Cubic SrCaScTcO6 from first principles

This crystal was built from Sr2ScReO6 (Fm-3m) by making a 1 + 1 superlattice of Sr and Ca (111) planes, then replacing Re by Tc.

Method
Quantum ESPRESSO relaxed the cell in PBEsol, with GBRV 1.5 ultrasoft PBEsol pseudopotentials, cutoffs of 45 Ry for the orbitals and 360 Ry for the density, and Gaussian smearing of 0.1 eV. A copy was also relaxed with the machine-learned potential MACE-MPA-0.

Computing times, on virtual CPUs of a shared server
Method | k-points | One run
PBEsol (Quantum ESPRESSO) | 7×7×7 | 90 s on 2 CPUs
LAK (VASP) | 7×7×7 | not given
MACE-MPA-0 | n/a | under 1 s on 1 CPU
One run is the wall time to compute the 10-atom cell from scratch, at fixed geometry with those k-points, plus any analysis of its bands, orbitals and charges, which differs between methods.

A machine-learned potential finds that this structure, once disturbed, distorts and gains at least 39 meV per atom. The density of states is a broadened average over interpolated bands, and can be 20% or more from the value at the Fermi level itself.

Structure
The crystal is cubic (F-43m). Its primitive cell in extended XYZ format, in Å:
10
Lattice="5.5891 0 0 -2.7946 4.8403 0 2.7946 -1.6134 4.5635" pbc="T T T"
O 2.795 -0.047 3.456
O 2.795 3.274 1.108
O 4.233 2.444 3.456
O 1.357 0.783 1.108
O 4.233 0.783 1.108
O 1.357 2.444 3.456
Sc 2.795 1.613 2.282
Ca 5.589 0 3.423
Sr 0 3.227 1.141
Tc 0 0 0

Properties
Property | Method and value
Formation energy (eV/atom) | PBEsol gives −2.689, MACE-MPA-0 gives −2.727
Volume per atom (Å³) | PBEsol gives 12.35, MACE-MPA-0 gives 12.94
Density of states at E_F (states/eV per atom) | PBEsol gives 0.49

It has no band gap in PBEsol, and the states at the Fermi level are mainly Tc d and O p.

Stability
At 0 K, MACE-MPA-0 finds it unstable, with imaginary vibration at the zone centre (down to 179i cm⁻¹).